VFeCoSi (P4222)

This crystal was built from TiFeCoSi (F-43m) by rearranging the Si and Ti atoms into a pattern of space group P4222, then replacing Ti by V.

How was it computed?
VASP relaxed the cell in PBEsol, with PBE PAW potentials (Si, V_sv, Fe, Co), a 500 eV cutoff, Gaussian smearing of 0.1 eV. A copy was also relaxed with the machine-learned potential PET-OMat-S.

Computing times, on virtual CPUs of a shared Intel Xeon server
Method | k-points | One run
PBEsol (VASP) | 6×6×6 | not given
r2SCAN (VASP) | 6×6×6 | not given
PET-OMat-S | n/a | under 1 s on 1 CPU
PBEsol+DMFT (w2dynamics) | 6×6×6 | 9.7 min on 16 CPUs
One run is the wall time to compute the 16-atom cell from scratch, at fixed geometry with those k-points, plus any analysis of its bands, orbitals and charges, which differs between methods. DMFT's k-points and times are for primitive cells, which can have fewer atoms, and one run covers its bands and all the iterations of its loop.

Bulk VFeCoSi was computed with parallel spins. At its relaxed geometry under PBEsol, one antiparallel start ends about 35 meV per magnetic atom higher, and no other order was tried.

Where are the atoms?
The crystal is tetragonal (P4222). Its primitive cell in fractional coordinates:
a, b, c = 5.616, 5.616, 5.54 Å; α, β, γ = 90°, 90°, 90°
Si 0.5 0.5 0.5
Si 0.5 0 0
Si 0 0 0
Si 0.5 0 0.5
V 0 0.5 0
V 0 0 0.5
V 0 0.5 0.5
V 0.5 0.5 0
Fe 0.2486 0.7486 0.75
Fe 0.2486 0.2514 0.25
Fe 0.7514 0.7486 0.25
Fe 0.7514 0.2514 0.75
Co 0.7367 0.2367 0.25
Co 0.7367 0.7633 0.75
Co 0.2633 0.2367 0.75
Co 0.2633 0.7633 0.25

What is known of its stability?
At 0 K, PET-OMat-S finds no imaginary vibration at the zone centre.

What does the calculation predict?
Property | PBEsol | PET-OMat-S
Formation energy (eV/atom) | −0.441 | −0.362
Spin moment per atom (μB) | 0.42 | n/a
Volume per atom (Å³) | 10.92 | 11.34
Bulk modulus (GPa) | n/a | 209

It has no band gap in PBEsol, and the states at the Fermi level are mainly V d, Fe d and Co d. Dynamical mean-field theory (PBEsol+DMFT in w2dynamics; U = 7.3 eV and J = 0.88 eV on Co d; U = 6.6 eV and J = 0.82 eV on Fe d; U = 4.9 eV and J = 0.64 eV on V d) describes the paramagnet at 600 K. Such results depend on U and J. The paramagnet is a Fermi liquid. It has a mass enhancement of 1.6 and no large unscreened d moment.

What has been measured?
The measured saturation moment per atom is 0.525 μB at 10 K (Yamada, 2019; on samples of about this composition whose sites are disordered; it includes the orbital moment), while PBEsol gives 0.42 μB.